Cubic Ba2CdPtO6 from first principles

Ba2CdPtO6 was modelled from Ba2MgPtO6 (Fm-3m) by replacing Mg by Cd.

The geometry is from r2SCAN (our DFT code, 500 eV cutoff) under symmetry constraints. Single-point runs followed with PBEsol+SOC (VASP). Values from the hybrid HSE06 (our DFT code) and PBEsol (our DFT code) follow a separate relaxation.

Computing times, on virtual CPUs of a shared AMD EPYC server
Method | k-points | One run
r2SCAN (our DFT code) | 7×7×7 | 27 s on 1 CPU
PBEsol (our DFT code) | 7×7×7 | 18 s on 1 CPU
PBEsol+SOC (VASP) | 7×7×7 | not given
r2SCAN+D3(BJ)-ATM (our DFT code) | 7×7×7 | 42 s on 1 CPU
HSE06 (our DFT code) | 7×7×7 | 24 s on 8 CPUs
HISS (our DFT code) | 7×7×7 | 38 s on 6 CPUs
One run is the wall time to compute the 10-atom cell from scratch, at fixed geometry with those k-points, plus any analysis of its bands, orbitals and charges, which differs between methods.

A machine-learned potential finds that this structure, once disturbed, distorts and gains at least 7 meV per atom. HSE06 tends to make a metal's bands too wide and its moments too large, so a GGA is often nearer to measurement. The density of states is a broadened average over interpolated bands, and can be 20% or more from the value at the Fermi level itself. A review of the runs doubts the density of states and band gap from HSE06 (our DFT code) and HISS (our DFT code), as the run may have ended in a false, metastable or unconverged electronic or spin state.

Cubic, Fm-3m (No. 225), with a = 8.337 Å
O 24e (0, 0, 0.266)
Cd 4a (0, 0, 0)
Ba 8c (1/4, 1/4, 1/4)
Pt 4b (0, 0, 1/2)

Property | Method and value
Band gap (eV) | r2SCAN gives 0.00, HSE06 gives 0.00, PBEsol gives 0.00, PBEsol+SOC gives 0.10
Formation energy (eV/atom) | r2SCAN gives −1.705, HSE06 gives −1.381, PBEsol gives −1.591
Volume per atom (Å³) | r2SCAN gives 14.49, HSE06 gives 14.41, PBEsol gives 14.20
Bulk modulus (GPa) | PBEsol gives 129
Density of states at E_F (states/eV per atom) | r2SCAN gives 1.03, HSE06 gives 0.93, PBEsol gives 0.99
Shear modulus (GPa) | PBEsol gives 48
Debye temperature from elasticity (K) | PBEsol gives 340

It has no band gap in r2SCAN, and the states at the Fermi level are mainly O p and Pt d. It has none in HSE06 or HISS either. The machine-learned potential MACE-MPA-0 disagrees on the bulk modulus, giving 95 GPa. The hybrid HSE06 in the program VASP has no result, as it failed a test of convergence.

At 0 K, PBEsol finds it unstable, with imaginary vibration at the zone centre (down to 93i cm⁻¹).